Relaxed structures: Hf2ZrTiO8

A uniaxial stress strained Hf2ZrTiO8 along [100]. Positive strain is tensile. The atoms and the rest of the lattice relaxed, so that the only stress is the imposed one.

Hf2ZrTiO8 (P-42m), -1.6% uniaxial strain along [100], relaxed in PBE (VASP):
{"group": "P222", "cell": {"a": 4.998, "b": 5.104, "c": 5.113}, "sites": [["Hf", "1f", 0.5, 0, 0.5], ["Hf", "1g", 0, 0.5, 0.5], ["O", "4u", 0.2184, 0.209, 0.7893], ["O", "4u", 0.2884, 0.2935, 0.2963], ["Ti", "1a", 0, 0, 0], ["Zr", "1e", 0.5, 0.5, 0]]}

Hf2ZrTiO8 (P-42m), -0.8% uniaxial strain along [100], relaxed in PBE (VASP):
{"group": "P222", "cell": {"a": 5.038, "b": 5.091, "c": 5.103}, "sites": [["Hf", "1f", 0.5, 0, 0.5], ["Hf", "1g", 0, 0.5, 0.5], ["O", "4u", 0.2156, 0.2105, 0.7884], ["O", "4u", 0.2901, 0.293, 0.296], ["Ti", "1a", 0, 0, 0], ["Zr", "1e", 0.5, 0.5, 0]]}

Hf2ZrTiO8 (P-42m), +0.8% uniaxial strain along [100], relaxed in PBE (VASP):
{"group": "P222", "cell": {"a": 5.066, "b": 5.081, "c": 5.119}, "sites": [["Hf", "1e", 0.5, 0.5, 0], ["Hf", "1g", 0, 0.5, 0.5], ["O", "4u", 0.2143, 0.2145, 0.7919], ["O", "4u", 0.2912, 0.2946, 0.2947], ["Ti", "1a", 0, 0, 0], ["Zr", "1f", 0.5, 0, 0.5]]}

Hf2ZrTiO8 (P-42m), +1.6% uniaxial strain along [100], relaxed in PBE (VASP):
{"group": "P222", "cell": {"a": 5.054, "b": 5.069, "c": 5.16}, "sites": [["Hf", "1e", 0.5, 0.5, 0], ["Hf", "1g", 0, 0.5, 0.5], ["O", "4u", 0.2165, 0.2166, 0.7966], ["O", "4u", 0.2898, 0.2933, 0.2976], ["Ti", "1a", 0, 0, 0], ["Zr", "1f", 0.5, 0, 0.5]]}

Hf2ZrTiO8 (P-42m), +1.6% uniaxial strain along [100], other dimensions held, relaxed in PBE (VASP):
{"group": "P222", "cell": {"a": 5.079, "b": 5.092, "c": 5.16}, "sites": [["Hf", "1e", 0.5, 0.5, 0], ["Hf", "1g", 0, 0.5, 0.5], ["O", "4u", 0.2155, 0.2155, 0.7955], ["O", "4u", 0.2909, 0.2944, 0.2974], ["Ti", "1a", 0, 0, 0], ["Zr", "1f", 0.5, 0, 0.5]]}
